Crystal record: Ca2InO3Cl (P4/nmm)

This crystal was modelled from Ba2InO3Cl (P4/nmm) by replacing Ba by Ca.

r2SCAN: meta-GGA DFT (our DFT code), gave the structure
HSE06: hybrid DFT (our DFT code), at the r2SCAN geometry
PBEsol: plane-wave DFT (our DFT code), relaxed for itself

Computing times, on virtual CPUs of a shared AMD EPYC server
Method | k-points | One run
r2SCAN (our DFT code) | 6×6×2 | 44 s on 1 CPU
PBEsol (our DFT code) | 6×6×2 | 26 s on 1 CPU
SCAN+rVV10 (VASP) | 6×6×2 | not given
r2SCAN+D3(BJ) (our DFT code) | 6×6×2 | 21 s on 1 CPU
HSE06 (our DFT code) | 4×4×1 | 70 s on 1 CPU
LC-ωPBE (our DFT code) | 4×4×1 | 76 s on 1 CPU
One run is the wall time to compute the 14-atom cell from scratch, at fixed geometry with those k-points, plus any analysis of its bands, orbitals and charges, which differs between methods.

A machine-learned potential finds that this structure, once disturbed, distorts and gains at least 19 meV per atom.

The crystal is tetragonal (P4/nmm). Its primitive cell in extended XYZ format, in Å:
14
Lattice="4.0642 0 0 0 4.0642 0 0 0 13.6244" pbc="T T T"
O 2.032 0 12.742
O 0 2.032 0.883
O 0 0 3.341
O 2.032 2.032 10.284
O 2.032 2.032 3.341
O 0 0 10.284
Cl 2.032 0 7.758
Cl 0 2.032 5.867
In 2.032 0 10.668
In 0 2.032 2.956
Ca 2.032 0 1.254
Ca 0 2.032 12.37
Ca 2.032 0 4.745
Ca 0 2.032 8.88

Property | Method and value
Band gap (eV) | r2SCAN gives 2.98, HSE06 gives 3.76, PBEsol gives 2.34
Formation energy (eV/atom) | r2SCAN gives −2.497, PBEsol gives −2.290
Volume per atom (Å³) | r2SCAN gives 16.07, PBEsol gives 15.86
Harmonic-mean electron mass (m_e) | r2SCAN gives 0.419, PBEsol gives 0.390
Harmonic-mean hole mass (m_e) | r2SCAN gives 0.85, PBEsol gives 0.86

In r2SCAN the gap is indirect; the valence edge is mainly O p. LC-ωPBE typically makes a semiconductor's gap 4.5 eV too wide. The hybrid LC-ωPBE in our DFT code disagrees on the band gap, giving 9.04 eV.

At 0 K, r2SCAN finds it unstable, with imaginary vibration at the zone centre (down to 154i cm⁻¹).